Relaxed structures: Co2AgCu

Films of Co2AgCu with (100) faces were cut to different thicknesses. Each has the bulk's composition, and bare surfaces. Indices refer to the conventional cell of the ordered crystal (I4/mmm). On the tetragonal axes of the simpler crystal in which Cu and Ag aren't told apart, (100) is of the type {110}. The in-plane lattice was held at the bulk's, and all atoms relaxed.

Co2AgCu (I4/mmm), spin-polarized, relaxed in r2SCAN:
{"group": "I4/mmm", "cell": {"a": 3.575, "c": 8.017}, "sites": [["Ag", "2b", 0, 0, 0.5], ["Co", "4d", 0, 0.5, 0.25], ["Cu", "2a", 0, 0, 0]]}

The (100) surface of Co2AgCu (I4/mmm), 3.6 Å film, spin-polarized, relaxed in r2SCAN:
8
Lattice="8.0169 0 0 0 3.5754 0 0 0 14.7784" pbc="T T F"
Ag 0 1.788 6.03
Co 2.157 0 6.722
Co 5.86 0 6.722
Cu 4.008 1.788 6.846
Cu 0 0 7.932
Co 1.852 1.788 8.056
Co 6.165 1.788 8.056
Ag 4.008 0 8.749

The (100) surface of Co2AgCu (I4/mmm), 3.6 Å film, spin-polarized, relaxed in PBEsol:
8
Lattice="7.7767 0 0 0 3.5578 0 0 0 14.7784" pbc="T T F"
Ag 0 1.779 6.104
Co 2.07 0 6.742
Co 5.706 0 6.742
Cu 3.888 1.779 6.737
Cu 0 0 8.041
Co 1.818 1.779 8.037
Co 5.959 1.779 8.037
Ag 3.888 0 8.674

The (100) surface of Co2AgCu (I4/mmm), 5.3 Å film, spin-polarized, relaxed in r2SCAN:
12
Lattice="8.0169 0 0 0 3.5754 0 0 0 16.5567" pbc="T T F"
Ag 0 1.788 6.33
Cu 4.008 1.788 6.467
Co 2.019 0 6.625
Co 5.998 0 6.625
Cu 0 0 8.278
Ag 4.008 0 8.278
Co 1.965 1.788 8.278
Co 6.052 1.788 8.278
Co 2.019 0 9.932
Co 5.998 0 9.932
Cu 4.008 1.788 10.09
Ag 0 1.788 10.227

The (100) surface of Co2AgCu (I4/mmm), 5.3 Å film, spin-polarized, relaxed in PBEsol:
12
Lattice="7.7767 0 0 0 3.5578 0 0 0 16.5567" pbc="T T F"
Ag 0 1.779 6.317
Cu 3.888 1.779 6.492
Co 1.939 0 6.698
Co 5.838 0 6.698
Cu 0 0 8.278
Ag 3.888 0 8.278
Co 1.885 1.779 8.278
Co 5.891 1.779 8.278
Co 1.939 0 9.859
Co 5.838 0 9.859
Cu 3.888 1.779 10.065
Ag 0 1.779 10.239

The (100) surface of Co2AgCu (I4/mmm), 7.1 Å film, spin-polarized, relaxed in r2SCAN:
16
Lattice="8.0169 0 0 0 3.5754 0 0 0 18.3351" pbc="T T F"
Ag 0 1.788 6.25
Cu 4.008 1.788 6.54
Co 2.052 0 6.615
Co 5.965 0 6.615
Cu 0 0 8.131
Co 2.007 1.788 8.253
Co 6.01 1.788 8.253
Ag 4.008 0 8.369
Ag 0 1.788 9.967
Co 2.001 0 10.082
Co 6.016 0 10.082
Cu 4.008 1.788 10.204
Co 1.957 1.788 11.72
Co 6.06 1.788 11.72
Cu 0 0 11.795
Ag 4.008 0 12.085

The (100) surface of Co2AgCu (I4/mmm), 7.1 Å film, spin-polarized, relaxed in PBEsol:
16
Lattice="7.7767 0 0 0 3.5578 0 0 0 18.3351" pbc="T T F"
Ag 0 1.779 6.225
Cu 3.888 1.779 6.54
Co 2.007 0 6.7
Co 5.769 0 6.7
Cu 0 0 8.127
Co 1.928 1.779 8.136
Co 5.849 1.779 8.136
Ag 3.888 0 8.418
Ag 0 1.779 9.918
Co 1.961 0 10.199
Co 5.816 0 10.199
Cu 3.888 1.779 10.208
Co 1.881 1.779 11.635
Co 5.896 1.779 11.635
Cu 0 0 11.795
Ag 3.888 0 12.11

The (100) surface of Co2AgCu (I4/mmm), 8.9 Å film, spin-polarized, relaxed in r2SCAN:
20
Lattice="8.0169 0 0 0 3.5754 0 0 0 20.1135" pbc="T T F"
Ag 0 1.788 6.293
Cu 4.008 1.788 6.494
Co 2.033 0 6.629
Co 5.984 0 6.629
Cu 0 0 8.207
Ag 4.008 0 8.305
Co 1.982 1.788 8.276
Co 6.035 1.788 8.276
Co 1.977 0 10.057
Co 6.04 0 10.057
Ag 0 1.788 10.057
Cu 4.008 1.788 10.057
Ag 4.008 0 11.808
Co 1.982 1.788 11.837
Co 6.035 1.788 11.837
Cu 0 0 11.907
Co 2.033 0 13.484
Co 5.984 0 13.484
Cu 4.008 1.788 13.62
Ag 0 1.788 13.821

The (100) surface of Co2AgCu (I4/mmm), 8.9 Å film, spin-polarized, relaxed in PBEsol:
20
Lattice="7.7767 0 0 0 3.5578 0 0 0 20.1135" pbc="T T F"
Ag 0 1.779 6.274
Cu 3.888 1.779 6.51
Co 1.967 0 6.693
Co 5.81 0 6.693
Cu 0 0 8.209
Co 1.909 1.779 8.197
Co 5.868 1.779 8.197
Ag 3.888 0 8.328
Co 1.916 0 10.057
Co 5.861 0 10.057
Ag 0 1.779 10.057
Cu 3.888 1.779 10.057
Ag 3.888 0 11.785
Cu 0 0 11.904
Co 1.909 1.779 11.917
Co 5.868 1.779 11.917
Co 1.967 0 13.42
Co 5.81 0 13.42
Cu 3.888 1.779 13.604
Ag 0 1.779 13.84
